Magnetic moments of Ag2MnGeO5 (P4/nmm)

The starting structure is that of Na2TiSiO5 (P4/nmm), with Ti replaced by Mn, Na replaced by Ag, and Si replaced by Ge.

Method
VASP relaxed the atoms and the lattice in PBE+U, with PBE PAW potentials (O, Mn_pv, Ge_d, Ag), a 520 eV cutoff, Gaussian smearing of 0.05 eV, U = 3.9 eV on Mn d and 4×4×4 k-points along the computed cell's own vectors. r2SCAN was run once at that geometry, with no U, from the same starting spins. The spins are collinear and spin–orbit coupling is left out, so no moment has an orbital part. An atom's moment is the part within a sphere round it, so the atoms' moments needn't add up to the cell's. In a test, such moments on V to Ni lay typically 0.2 to 0.4 μB from measured ordered moments. In a test, a search of spin orders like the one below ended with antiparallel spins for three in four known antiferromagnets, and with parallel ones for seven in eight ferromagnets.

Computing times, on virtual CPUs of a shared Intel Xeon server
Method | k-points | Work | Runs | Total CPU time
PBE+U (VASP) | 4×4×4 | 1 cell of 18 atoms, relaxed | 7 | 2.2 h
r2SCAN (VASP) | 4×4×4 | 1 cell of 18 atoms, fixed geometry | 1 | 43 min
A total includes any relaxation, mostly from another method's geometry, and further runs for band edges, spin states, other properties or references, whose cells and meshes can differ.

A machine-learned potential finds that the relaxed structure, once disturbed, distorts and gains about 44 meV per atom or more. In a metal, r2SCAN tends to overstate moments. The PBE+U formation energy is against the pure elements, each relaxed by the same method but with no U on Mn. It includes the fitted corrections of Wang et al. (2021) that the Materials Project uses: −0.687 eV for each O and −1.668 eV for each Mn. In a test on known compounds, such values lay typically 0.05 eV per atom from measured enthalpies, and over 0.18 in one case of ten. It doesn't show whether the crystal is stable against other compounds.

Results
Property | Method and value
Net spin moment of the 18-atom cell | PBE+U gives 6.02 μB, r2SCAN gives 6.00 μB
Formation energy | PBE+U gives −1.284 eV/atom
Volume | PBE+U gives 13.46 Å³ per atom

In PBE+U the state given has antiparallel spins that don't cancel, and no gap or one of under 0.1 eV. Its spins started with sizes of 5 μB on Mn. The crystal was first relaxed from a start with parallel spins, and one other pattern of signs was then tried at that geometry. The first state is the one given. The other had antiparallel spins that cancel, and lay 83 meV per atom of Mn above it. An order that wasn't tried may lie lower. The relaxation kept the symmetry of the atoms and their starting spins. Any distortions of under 0.02 Å were then averaged out.

Structure
The crystal is tetragonal, P4/nmm (No. 129, origin choice 1), with a = 6.704 Å, c = 5.391 Å. These and the sites are of the conventional cell, and the computed one has 18 atoms.

Element | Site | Position | Spin moment in PBE+U (μB) | Spin moment in r2SCAN (μB)
O | 2c | 0, 1/2, 0.3142 | −0.35 | −0.31
O | 8i | 0.2172, 0, 0.1875 | −0.09 | −0.06
Mn | 2c | 1/2, 0, 0.0645 | 4.03 | 3.75
Ge | 2a | 0, 0, 0 | 0.03 | 0.04
Ag | 4e | 1/4, 1/4, 1/2 | −0.20 | −0.18